Relaxed structures: Na3NiO2

In Na3NiO2, the spins of the Ni atoms were started parallel, alternating in sign from one plane of Ni to the next, or absent. The atoms, the lattice and the sizes of the moments relaxed in each state.

Na3NiO2 (P42/mnm), spins ferromagnetic, relaxed in PBEsol (VASP):
{"group": "P4_2/mnm", "cell": {"a": 5.492, "c": 6.08}, "sites": [["Na", "2a", 0, 0, 0], ["Na", "4d", 0, 0.5, 0.25], ["Ni", "2b", 0, 0, 0.5], ["O", "4f", 0.2239, 0.7761, 0.5]]}

Na3NiO2 (P42/mnm), spins alternating (001) planes, relaxed in PBEsol (VASP):
{"group": "P4_2/mnm", "cell": {"a": 5.491, "c": 6.087}, "sites": [["Na", "2a", 0, 0, 0], ["Na", "4d", 0, 0.5, 0.25], ["Ni", "2b", 0, 0, 0.5], ["O", "4f", 0.2239, 0.7761, 0.5]]}

Na3NiO2 (P42/mnm), no spin, relaxed in PBEsol (VASP):
{"group": "P4_2/mnm", "cell": {"a": 5.489, "c": 6.082}, "sites": [["Na", "2a", 0, 0, 0], ["Na", "4d", 0, 0.5, 0.25], ["Ni", "2b", 0, 0, 0.5], ["O", "4f", 0.2238, 0.7762, 0.5]]}
